Relaxed structures: LuYO3

A uniaxial stress strained LuYO3 along [11-20]. Positive strain is tensile. The atoms and the rest of the lattice relaxed, so that the only stress is the imposed one.

LuYO3 (P3m1), relaxed in PBEsol (ABINIT) (doubtful):
{"group": "P3m1", "cell": {"a": 3.594, "c": 5.743}, "sites": [["Lu", "1b", "1/3", "2/3", 0.7449], ["O", "1a", 0, 0, 0.6523], ["O", "1b", "1/3", "2/3", 0.3592], ["O", "1c", "2/3", "1/3", 0.001], ["Y", "1a", 0, 0, 0.2427]]}

LuYO3 (P3m1), -1% uniaxial strain along [11-20], relaxed in PBEsol (ABINIT) (doubtful):
{"group": "Cm", "cell": {"a": 6.277, "b": 3.558, "c": 5.751, "beta": 90.69}, "sites": [["Lu", "2a", 0.0042, 0, 0.7448], ["O", "2a", 0.001, 0, 0.3593], ["O", "2a", 0.1647, 0.5, 0.001], ["O", "2a", 0.3332, 0, 0.6522], ["Y", "2a", 0.3302, 0, 0.2427]]}

LuYO3 (P3m1), -0.5% uniaxial strain along [11-20], relaxed in PBEsol (ABINIT) (doubtful):
{"group": "Cm", "cell": {"a": 6.25, "b": 3.576, "c": 5.747, "beta": 90.33}, "sites": [["Lu", "2a", 0.002, 0, 0.7449], ["O", "2a", 0.0005, 0, 0.3592], ["O", "2a", 0.1658, 0.5, 0.001], ["O", "2a", 0.3332, 0, 0.6522], ["Y", "2a", 0.3318, 0, 0.2427]]}

LuYO3 (P3m1), +0.5% uniaxial strain along [11-20], relaxed in PBEsol (ABINIT) (doubtful):
{"group": "Cm", "cell": {"a": 6.202, "b": 3.612, "c": 5.74, "beta": 90.32}, "sites": [["Lu", "2a", 0.0019, 0, 0.7448], ["O", "2a", 0.0005, 0, 0.3591], ["O", "2a", 0.1665, 0.5, 0.6524], ["O", "2a", 0.3325, 0, 0.001], ["Y", "2a", 0.1652, 0.5, 0.2427]]}

LuYO3 (P3m1), +1% uniaxial strain along [11-20], relaxed in PBEsol (ABINIT) (doubtful):
{"group": "Cm", "cell": {"a": 6.18, "b": 3.63, "c": 5.736, "beta": 90.63}, "sites": [["Lu", "2a", 0.0038, 0, 0.7447], ["O", "2a", 0.0011, 0, 0.3589], ["O", "2a", 0.1663, 0.5, 0.6525], ["O", "2a", 0.3317, 0, 0.0011], ["Y", "2a", 0.1638, 0.5, 0.2428]]}

LuYO3 (P3m1), +1% uniaxial strain along [11-20], other dimensions held, relaxed in PBEsol (ABINIT) (doubtful):
{"group": "Cm", "cell": {"a": 6.225, "b": 3.63, "c": 5.743, "beta": 90.0}, "sites": [["Lu", "2a", 0.0013, 0, 0.7442], ["O", "2a", 0.0006, 0, 0.3588], ["O", "2a", 0.1663, 0.5, 0.6527], ["O", "2a", 0.3327, 0, 0.0012], ["Y", "2a", 0.1656, 0.5, 0.243]]}
